Relaxed structures: Th4N4BrCl3

In Th4N4BrCl3, every Cl atom was replaced by F or I. Each began in the structure of Th4N4BrCl3, and the atoms and the lattice relaxed within its symmetry.

Th4N4BrCl3 (I4mm), relaxed in vdW-DF-cx (VASP):
{"group": "I4mm", "cell": {"a": 5.753, "c": 14.043}, "sites": [["Br", "2a", 0, 0, 0.0599], ["Cl", "2a", 0, 0, 0.5623], ["Cl", "4b", 0, 0.5, 0.4368], ["N", "8c", 0.2495, 0.2495, 0.2505], ["Th", "2a", 0, 0, 0.3338], ["Th", "2a", 0, 0, 0.8319], ["Th", "4b", 0, 0.5, 0.1683]]}

Th4N4BrCl3 (I4mm), relaxed in r2SCAN+SOC (our DFT code):
{"group": "I4mm", "cell": {"a": 5.788, "c": 14.33}, "sites": [["Br", "2a", 0, 0, 0.0598], ["Cl", "2a", 0, 0, 0.563], ["Cl", "4b", 0, 0.5, 0.4355], ["N", "8c", 0.2496, 0.2496, 0.2506], ["Th", "2a", 0, 0, 0.3318], ["Th", "2a", 0, 0, 0.8304], ["Th", "4b", 0, 0.5, 0.1707]]}

Th4N4BrF3 (I4mm), unstable to distortion according to a learned potential, relaxed in PBEsol (our DFT code):
{"group": "I4mm", "cell": {"a": 5.769, "c": 12.506}, "sites": [["Br", "2a", 0, 0, 0.0594], ["F", "2a", 0, 0, 0.5369], ["F", "4b", 0, 0.5, 0.4614], ["N", "8c", 0.249, 0.249, 0.249], ["Th", "2a", 0, 0, 0.3438], ["Th", "2a", 0, 0, 0.8312], ["Th", "4b", 0, 0.5, 0.155]]}

Th4N4BrF3 (I4mm), unstable to distortion according to a learned potential, relaxed in r2SCAN+SOC (our DFT code):
{"group": "I4mm", "cell": {"a": 5.832, "c": 12.588}, "sites": [["Br", "2a", 0, 0, 0.0576], ["F", "2a", 0, 0, 0.5363], ["F", "4b", 0, 0.5, 0.4624], ["N", "8c", 0.2491, 0.2491, 0.249], ["Th", "2a", 0, 0, 0.3431], ["Th", "2a", 0, 0, 0.83], ["Th", "4b", 0, 0.5, 0.1561]]}

Th4N4I3Br (I4mm), relaxed in PBEsol (our DFT code):
{"group": "I4mm", "cell": {"a": 5.735, "c": 18.39}, "sites": [["Br", "2a", 0, 0, 0.0951], ["I", "2a", 0, 0, 0.5806], ["I", "4b", 0, 0.5, 0.417], ["N", "8c", 0.2496, 0.2496, 0.7488], ["Th", "2a", 0, 0, 0.3107], ["Th", "2a", 0, 0, 0.8112], ["Th", "4b", 0, 0.5, 0.1865]]}

Th4N4I3Br (I4mm), relaxed in vdW-DF-cx (VASP):
{"group": "I4mm", "cell": {"a": 5.767, "c": 17.771}, "sites": [["Br", "2a", 0, 0, 0.0891], ["I", "2a", 0, 0, 0.5767], ["I", "4b", 0, 0.5, 0.4223], ["N", "8c", 0.2497, 0.2497, 0.7488], ["Th", "2a", 0, 0, 0.3129], ["Th", "2a", 0, 0, 0.8134], ["Th", "4b", 0, 0.5, 0.1842]]}

Th4N4I3Br (I4mm), relaxed in r2SCAN+SOC (our DFT code):
{"group": "I4mm", "cell": {"a": 5.795, "c": 19.116}, "sites": [["Br", "2a", 0, 0, 0.0983], ["I", "2a", 0, 0, 0.5835], ["I", "4b", 0, 0.5, 0.4139], ["N", "8c", 0.2496, 0.2496, 0.7488], ["Th", "2a", 0, 0, 0.3083], ["Th", "2a", 0, 0, 0.8088], ["Th", "4b", 0, 0.5, 0.189]]}
